Relaxed structures: PtReS4

Hydrostatic pressure was applied to PtReS4. The atoms and the lattice relaxed at each pressure.

PtReS4 (P2/m), at 1 GPa, relaxed in rev-vdW-DF2 (VASP):
{"group": "P2/m", "cell": {"a": 5.037, "b": 3.323, "c": 6.335, "beta": 92.38}, "sites": [["Pt", "1f", 0, 0.5, 0.5], ["Re", "1a", 0, 0, 0], ["S", "2m", 0.2541, 0, 0.3253], ["S", "2n", 0.2623, 0.5, 0.8318]]}

PtReS4 (P2/m), at 2 GPa, relaxed in rev-vdW-DF2 (VASP):
{"group": "P2/m", "cell": {"a": 4.973, "b": 3.312, "c": 6.329, "beta": 92.39}, "sites": [["Pt", "1f", 0, 0.5, 0.5], ["Re", "1a", 0, 0, 0], ["S", "2m", 0.2574, 0, 0.3249], ["S", "2n", 0.2656, 0.5, 0.8315]]}

PtReS4 (P2/m), at 4 GPa, relaxed in rev-vdW-DF2 (VASP):
{"group": "P2/m", "cell": {"a": 4.877, "b": 3.291, "c": 6.317, "beta": 92.41}, "sites": [["Pt", "1f", 0, 0.5, 0.5], ["Re", "1a", 0, 0, 0], ["S", "2m", 0.2626, 0, 0.3242], ["S", "2n", 0.2706, 0.5, 0.8308]]}
